Relaxed structures: CuIn4AlO8

In CuIn4AlO8, every Al atom was replaced by Sc or Ga. Each began in the structure of CuIn4AlO8, and the atoms and the lattice relaxed within its symmetry.

CuIn4AlO8 (F-43m), spin-polarized, relaxed in r2SCAN (VASP):
{"group": "F-43m", "cell": {"a": 8.885}, "sites": [["Al", "4a", 0, 0, 0], ["Cu", "4d", 0.25, 0.25, 0.75], ["In", "16e", 0.1235, 0.1235, 0.3765], ["O", "16e", 0.1177, 0.1177, 0.6177], ["O", "16e", 0.1216, 0.1216, 0.1216]]}

CuIn4AlO8 (F-43m), spin-polarized, relaxed in PBEsol (VASP):
{"group": "F-43m", "cell": {"a": 8.874}, "sites": [["Al", "4a", 0, 0, 0], ["Cu", "4c", 0.25, 0.25, 0.25], ["In", "16e", 0.1235, 0.1235, 0.6235], ["O", "16e", 0.1188, 0.1188, 0.3812], ["O", "16e", 0.122, 0.122, 0.878]]}

CuIn4ScO8 (F-43m), relaxed in PBEsol (VASP):
{"group": "F-43m", "cell": {"a": 9.015}, "sites": [["Cu", "4c", 0.25, 0.25, 0.25], ["In", "16e", 0.1227, 0.1227, 0.6227], ["O", "16e", 0.1183, 0.1183, 0.3817], ["O", "16e", 0.1308, 0.1308, 0.8692], ["Sc", "4a", 0, 0, 0]]}

CuIn4GaO8 (F-43m), spin-polarized, relaxed in r2SCAN (VASP):
{"group": "F-43m", "cell": {"a": 8.947}, "sites": [["Cu", "4d", 0.25, 0.25, 0.75], ["Ga", "4a", 0, 0, 0], ["In", "16e", 0.1232, 0.1232, 0.3768], ["O", "16e", 0.1174, 0.1174, 0.6174], ["O", "16e", 0.1259, 0.1259, 0.1259]]}

CuIn4GaO8 (F-43m), spin-polarized, relaxed in PBEsol (VASP):
{"group": "F-43m", "cell": {"a": 8.932}, "sites": [["Cu", "4c", 0.25, 0.25, 0.25], ["Ga", "4a", 0, 0, 0], ["In", "16e", 0.1231, 0.1231, 0.6231], ["O", "16e", 0.1185, 0.1185, 0.3815], ["O", "16e", 0.126, 0.126, 0.874]]}

CuIn4ScO8 (F-43m), held on the lattice of CuIn4AlO8, relaxed in r2SCAN (VASP):
{"group": "F-43m", "cell": {"a": 8.884}, "sites": [["Cu", "4c", 0.25, 0.25, 0.25], ["In", "16e", 0.1228, 0.1228, 0.6228], ["O", "16e", 0.1182, 0.1182, 0.3818], ["O", "16e", 0.1312, 0.1312, 0.8688], ["Sc", "4a", 0, 0, 0]]}

CuIn4ScO8 (F-43m), held on the lattice of CuIn4AlO8, relaxed in PBEsol (VASP):
{"group": "F-43m", "cell": {"a": 8.874}, "sites": [["Cu", "4c", 0.25, 0.25, 0.25], ["In", "16e", 0.1228, 0.1228, 0.6228], ["O", "16e", 0.1194, 0.1194, 0.3806], ["O", "16e", 0.1307, 0.1307, 0.8693], ["Sc", "4a", 0, 0, 0]]}
